Relaxed structures: La2Mn3AuSi4

In La2Mn3AuSi4, one Mn atom in 9 (site 3 of 3) was replaced by Fe or Zn. All runs used one cell of 30 atoms, in which the atoms and the lattice relaxed.

La2Mn3AuSi4 (C222), spin-polarized, relaxed in LDA:
{"group": "C222", "cell": {"a": 5.739, "b": 5.741, "c": 10.159}, "sites": [["Au", "2b", 0, 0.5, 0], ["La", "4k", 0.25, 0.25, 0.7402], ["Mn", "2a", 0, 0, 0], ["Mn", "2c", 0, 0.5, 0.5], ["Mn", "2d", 0, 0, 0.5], ["Si", "4k", 0.25, 0.25, 0.1355], ["Si", "4k", 0.25, 0.25, 0.3875]]}

Zn substituting for Mn (site 3 of 3) in La2Mn3AuSi4 (C222), 1 in 9, spin-polarized, relaxed in LDA:
{"group": "C222", "cell": {"a": 5.74, "b": 17.158, "c": 10.219}, "sites": [["Au", "2b", 0, 0.5, 0], ["Au", "4g", 0, 0.1666, 0], ["La", "4k", 0.25, 0.25, 0.742], ["La", "8l", 0.2493, 0.416, 0.2574], ["Mn", "2a", 0, 0, 0], ["Mn", "2d", 0, 0, 0.5], ["Mn", "4g", 0, 0.3334, 0], ["Mn", "4h", 0, 0.1673, 0.5], ["Mn", "4h", 0, 0.3334, 0.5], ["Si", "4k", 0.25, 0.25, 0.1352], ["Si", "4k", 0.25, 0.25, 0.3871], ["Si", "8l", 0.2409, 0.0865, 0.6195], ["Si", "8l", 0.25, 0.0832, 0.8645], ["Zn", "2c", 0, 0.5, 0.5]]}
